Crystal record: Ir4AgRh2 (Amm2)

This crystal was derived from Ir4Rh3 (I4/mmm) by replacing 33.3% of the Rh by Ag in an ordered pattern.

How was it computed?
The geometry is from r2SCAN (500 eV cutoff) under symmetry constraints. Single-point runs followed with the hybrid HSE06. Values from the machine-learned potential PET-OMat-S follow a separate relaxation.

Computing times, on virtual CPUs of a shared AMD EPYC server
Method | k-points | One run
r2SCAN | 8×9×8 | 4.9 min on 2 CPUs
r2SCAN+SOC | 8×9×8 | 4.6 min on 8 CPUs
HSE06 | 8×9×8 | 2.8 min on 16 CPUs
PET-OMat-S | n/a | under 1 s on 1 CPU
One run is the wall time to compute the 14-atom cell from scratch, at fixed geometry with those k-points, plus any analysis of its bands, orbitals and charges, which differs between methods.

HSE06 tends to make a metal's bands too wide and its moments too large, so a GGA is often nearer to measurement. The density of states is a broadened average over interpolated bands, and can be 20% or more from the value at the Fermi level itself.

Where are the atoms?
data_Ir4AgRh2
_symmetry_space_group_name_H-M 'Amm2'
_symmetry_Int_Tables_number 38
_cell_length_a 3.86
_cell_length_b 3.855
_cell_length_c 27.222
_cell_angle_alpha 90
_cell_angle_beta 90
_cell_angle_gamma 90
loop_
_atom_site_label
_atom_site_fract_x
_atom_site_fract_y
_atom_site_fract_z
Ag1 0 0 0.0005
Rh1 0.5 0 0.5003
Rh2 0 0 0.7113
Rh3 0.5 0 0.2116
Ag2 0.5 0 0.7843
Rh4 0 0 0.2865
Ir1 0 0 0.8597
Ir2 0.5 0 0.3586
Ir3 0.5 0 0.6436
Ir4 0 0 0.1421
Ir5 0 0 0.5748
Ir6 0.5 0 0.075
Ir7 0.5 0 0.9254
Ir8 0 0 0.4265

What is known of its stability?
At 0 K, PET-OMat-S finds no imaginary vibration in a supercell of 56 atoms. In r2SCAN it is unstable against its elements.

What does the calculation predict?
Property | Method and value
Formation energy (eV/atom) | r2SCAN gives 0.181, PET-OMat-S gives 0.169
Volume per atom (Å³) | r2SCAN gives 14.47, PET-OMat-S gives 14.81
Bulk modulus (GPa) | PET-OMat-S gives 245
Density of states within 0.4 eV of E_F (states/eV per atom) | r2SCAN gives 1.11, HSE06 gives 0.84

It has no band gap in r2SCAN, and the states at the Fermi level are mainly Ir d and Rh d. It has none in HSE06 either.